Relaxed structures: CdZnSn2O6

In CdZnSn2O6, one Sn atom in 8 (site 1 of 2) was replaced by Cr or Bi. All runs used one cell of 40 atoms, in which the atoms and the lattice relaxed.

Cr substituting for Sn (site 1 of 2) in CdZnSn2O6 (R3), 1 in 8, spin-polarized, relaxed in PBEsol (VASP):
{"group": "R3", "cell": {"a": 10.754, "c": 14.383}, "sites": [["Cd", "3a", 0, 0, 0.6296], ["Cd", "9b", 0.166, 0.8319, 0.963], ["Cr", "3a", 0, 0, 0.154], ["O", "9b", 0.0014, 0.157, 0.7552], ["O", "9b", 0.0072, 0.1609, 0.0935], ["O", "9b", 0.0102, 0.8115, 0.5805], ["O", "9b", 0.0121, 0.3144, 0.5817], ["O", "9b", 0.0126, 0.6788, 0.0868], ["O", "9b", 0.0142, 0.8698, 0.245], ["O", "9b", 0.1649, 0.4842, 0.0871], ["O", "9b", 0.1803, 0.1476, 0.9151], ["Sn", "3a", 0, 0, 0.847], ["Sn", "9b", 0.0014, 0.5006, 0.15], ["Sn", "9b", 0.0066, 0.5036, 0.8464], ["Zn", "3a", 0, 0, 0.3603], ["Zn", "9b", 0.1689, 0.3396, 0.6986]]}

Bi substituting for Sn (site 1 of 2) in CdZnSn2O6 (R3), 1 in 8, spin-polarized, relaxed in PBEsol (VASP):
{"group": "R3", "cell": {"a": 10.905, "c": 14.4}, "sites": [["Bi", "3a", 0, 0, 0.1395], ["Cd", "3a", 0, 0, 0.6297], ["Cd", "9b", 0.1676, 0.3366, 0.9624], ["O", "9b", 0.0125, 0.6788, 0.0896], ["O", "9b", 0.0128, 0.1971, 0.0856], ["O", "9b", 0.0142, 0.8149, 0.5832], ["O", "9b", 0.0143, 0.3138, 0.5818], ["O", "9b", 0.0231, 0.8657, 0.2481], ["O", "9b", 0.1545, 0.0033, 0.7553], ["O", "9b", 0.1683, 0.493, 0.09], ["O", "9b", 0.1786, 0.1487, 0.9153], ["Sn", "3a", 0, 0, 0.8481], ["Sn", "9b", 0.1665, 0.8322, 0.484], ["Sn", "9b", 0.1684, 0.3384, 0.1812], ["Zn", "3a", 0, 0, 0.3633], ["Zn", "9b", 0.0072, 0.5043, 0.3634]]}
